Relaxed structures: TiCo3

The amount of Re in TiCo3 was varied, by putting it in place of one Co atom in cells of 32, 16 and 8 atoms. In each cell the atoms and the lattice relaxed.

TiCo3 (Pm-3m), spin-polarized, relaxed in TM (VASP):
{"group": "Pm-3m", "cell": {"a": 3.57}, "sites": [["Co", "3c", 0, 0.5, 0.5], ["Ti", "1a", 0, 0, 0]]}

Re substituting for Co in TiCo3 (Pm-3m), 8.33% Re, spin-polarized, relaxed in PBEsol (VASP):
{"group": "I4/mmm", "cell": {"a": 7.227, "c": 6.931}, "sites": [["Co", "2b", 0, 0, 0.5], ["Co", "4c", 0, 0.5, 0], ["Co", "16n", 0, 0.2548, 0.239], ["Re", "2a", 0, 0, 0], ["Ti", "8h", 0.2323, 0.2323, 0.5]]}

Re substituting for Co in TiCo3 (Pm-3m), 8.33% Re, spin-polarized, relaxed in N12 (VASP):
{"group": "I4/mmm", "cell": {"a": 7.25, "c": 6.905}, "sites": [["Co", "2b", 0, 0, 0.5], ["Co", "4c", 0, 0.5, 0], ["Co", "16n", 0, 0.2539, 0.2362], ["Re", "2a", 0, 0, 0], ["Ti", "8h", 0.2298, 0.2298, 0.5]]}

Re substituting for Co in TiCo3 (Pm-3m), 16.7% Re, spin-polarized, relaxed in PBEsol (VASP):
{"group": "I4/mmm", "cell": {"a": 5.154, "c": 7.021}, "sites": [["Co", "2a", 0, 0, 0], ["Co", "8f", 0.25, 0.25, 0.25], ["Re", "2b", 0, 0, 0.5], ["Ti", "4c", 0, 0.5, 0]]}

Re substituting for Co in TiCo3 (Pm-3m), 16.7% Re, spin-polarized, relaxed in N12 (VASP):
{"group": "I4/mmm", "cell": {"a": 5.156, "c": 7.025}, "sites": [["Co", "2a", 0, 0, 0], ["Co", "8f", 0.25, 0.25, 0.25], ["Re", "2b", 0, 0, 0.5], ["Ti", "4c", 0, 0.5, 0]]}
